Relaxed structures: GeSiO4

In GeSiO4, every Ge atom was replaced by Ti, Zr, Sn or Hf. Each began in the structure of GeSiO4, and the atoms and the lattice relaxed within its symmetry.

GeSiO4 (Pmmm), relaxed in PBEsol (VASP):
{"group": "Pmmm", "cell": {"a": 2.785, "b": 6.097, "c": 6.111}, "sites": [["Ge", "1a", 0, 0, 0], ["Ge", "1d", 0.5, 0, 0.5], ["O", "2o", 0.5, 0.2038, 0], ["O", "2p", 0.5, 0.3148, 0.5], ["O", "2q", 0, 0, 0.3042], ["O", "2r", 0, 0.5, 0.1922], ["Si", "1f", 0.5, 0.5, 0], ["Si", "1g", 0, 0.5, 0.5]]}

ZrSiO4 (Pmmm), unstable to distortion according to a learned potential, relaxed in PBEsol (VASP):
{"group": "Pmmm", "cell": {"a": 2.974, "b": 6.459, "c": 6.587}, "sites": [["O", "2o", 0.5, 0.2234, 0], ["O", "2p", 0.5, 0.3261, 0.5], ["O", "2q", 0, 0, 0.3013], ["O", "2r", 0, 0.5, 0.1897], ["Si", "1f", 0.5, 0.5, 0], ["Si", "1g", 0, 0.5, 0.5], ["Zr", "1a", 0, 0, 0], ["Zr", "1d", 0.5, 0, 0.5]]}

HfSiO4 (Pmmm), unstable to distortion according to a learned potential, relaxed in PBEsol (VASP):
{"group": "Pmmm", "cell": {"a": 2.956, "b": 6.412, "c": 6.545}, "sites": [["Hf", "1a", 0, 0, 0], ["Hf", "1d", 0.5, 0, 0.5], ["O", "2o", 0.5, 0.2213, 0], ["O", "2p", 0.5, 0.3247, 0.5], ["O", "2q", 0, 0, 0.3012], ["O", "2r", 0, 0.5, 0.1902], ["Si", "1f", 0.5, 0.5, 0], ["Si", "1g", 0, 0.5, 0.5]]}

ZrSiO4 (Pmmm), held on the lattice of GeSiO4, relaxed in PBEsol (VASP):
{"group": "Pmmm", "cell": {"a": 2.785, "b": 6.097, "c": 6.111}, "sites": [["O", "2o", 0.5, 0.2293, 0], ["O", "2p", 0.5, 0.3241, 0.5], ["O", "2q", 0, 0, 0.2989], ["O", "2r", 0, 0.5, 0.1983], ["Si", "1f", 0.5, 0.5, 0], ["Si", "1g", 0, 0.5, 0.5], ["Zr", "1a", 0, 0, 0], ["Zr", "1d", 0.5, 0, 0.5]]}
